Relaxed structures: SnZnS2

A uniaxial stress strained SnZnS2 along [100]. Positive strain is tensile. Indices refer to the conventional cell of the ordered crystal (Pm). The atoms and the rest of the lattice relaxed, so that the only stress is the imposed one.

SnZnS2 (Pm), -1% uniaxial strain along [100], relaxed in rVV10:
{"group": "Pm", "cell": {"a": 4.395, "b": 3.947, "c": 6.112, "beta": 103.44}, "sites": [["S", "1a", 0.2951, 0, 0.3033], ["S", "1b", 0.7891, 0.5, 0.7879], ["Sn", "1a", 0.3589, 0, 0.7498], ["Zn", "1b", 0.057, 0.5, 0.159]]}

SnZnS2 (Pm), +1% uniaxial strain along [100], relaxed in rVV10:
{"group": "Pm", "cell": {"a": 4.483, "b": 3.929, "c": 6.115, "beta": 104.06}, "sites": [["S", "1a", 0.2939, 0, 0.3038], ["S", "1b", 0.7852, 0.5, 0.7875], ["Sn", "1a", 0.3639, 0, 0.7508], ["Zn", "1b", 0.057, 0.5, 0.158]]}

SnZnS2 (Pm), +2% uniaxial strain along [100], relaxed in rVV10:
{"group": "Pm", "cell": {"a": 4.528, "b": 3.921, "c": 6.116, "beta": 104.34}, "sites": [["S", "1a", 0.293, 0, 0.304], ["S", "1b", 0.7836, 0.5, 0.7872], ["Sn", "1a", 0.3666, 0, 0.7514], ["Zn", "1b", 0.0568, 0.5, 0.1574]]}

SnZnS2 (Pm), +2% uniaxial strain along [100], other dimensions held, relaxed in rVV10:
{"group": "Pm", "cell": {"a": 4.528, "b": 3.938, "c": 6.121, "beta": 104.02}, "sites": [["S", "1a", 0.2905, 0, 0.3034], ["S", "1b", 0.7847, 0.5, 0.7879], ["Sn", "1a", 0.368, 0, 0.7512], ["Zn", "1b", 0.0568, 0.5, 0.1575]]}
